Crystal record: Sr3AgIn (Cmcm)

The starting structure is a calculated one from the Alexandria database (agm005815445).

Structure relaxed by r2SCAN in our DFT code. Also run on that structure: the hybrid HSE06 (our DFT code). Relaxed separately: PBEsol (our DFT code) and the machine-learned potential PET-MAD-S 1.6.

Computing times, on virtual CPUs of a shared AMD EPYC server
Method | k-points | One run
r2SCAN (our DFT code) | 5×5×5 | 84 s on 1 CPU
r2SCAN (VASP) | 5×5×5 | not given
PBEsol (our DFT code) | 5×5×5 | 48 s on 1 CPU
r2SCAN+D3(BJ)-ATM (our DFT code) | 5×5×5 | 86 s on 2 CPUs
HSE06 (our DFT code) | 5×5×5 | 2.2 min on 8 CPUs
PET-MAD-S 1.6 | n/a | under 1 s on 1 CPU
One run is the wall time to compute the 10-atom cell from scratch, at fixed geometry with those k-points, plus any analysis of its bands, orbitals and charges, which differs between methods.

HSE06 tends to make a metal's bands too wide and its moments too large, so a GGA is often nearer to measurement. The density of states is a broadened average over interpolated bands, and can be 20% or more from the value at the Fermi level itself.

data_Sr3AgIn
_symmetry_space_group_name_H-M 'Cmcm'
_symmetry_Int_Tables_number 63
_cell_length_a 5.737
_cell_length_b 22.186
_cell_length_c 5.729
_cell_angle_alpha 90
_cell_angle_beta 90
_cell_angle_gamma 90
loop_
_atom_site_label
_atom_site_fract_x
_atom_site_fract_y
_atom_site_fract_z
Sr1 0 0.0758 0.75
Sr2 0 0.2491 0.75
Sr3 0 0.5784 0.25
Ag1 0 0.3393 0.25
In1 0 0.1588 0.25

Property | r2SCAN | HSE06 | PBEsol | PET-MAD-S 1.6
Formation energy (eV/atom) | −0.313 | n/a | −0.268 | −0.326
Volume per atom (Å³) | 36.46 | n/a | 34.53 | 36.65
Bulk modulus (GPa) | n/a | n/a | 24 | 23
Density of states at E_F (states/eV per atom) | 0.82 | 0.71 | 0.84 | n/a
Shear modulus (GPa) | n/a | n/a | 12 | 14
Debye temperature from elasticity (K) | n/a | n/a | 166 | 179
Highest phonon at Γ (cm⁻¹) | n/a | n/a | 128 | 122

It has no band gap in r2SCAN. It has none in HSE06 either. r2SCAN-L in the program VASP has no result, as it failed a test of convergence.

At 0 K, PBEsol finds no imaginary vibration at the zone centre.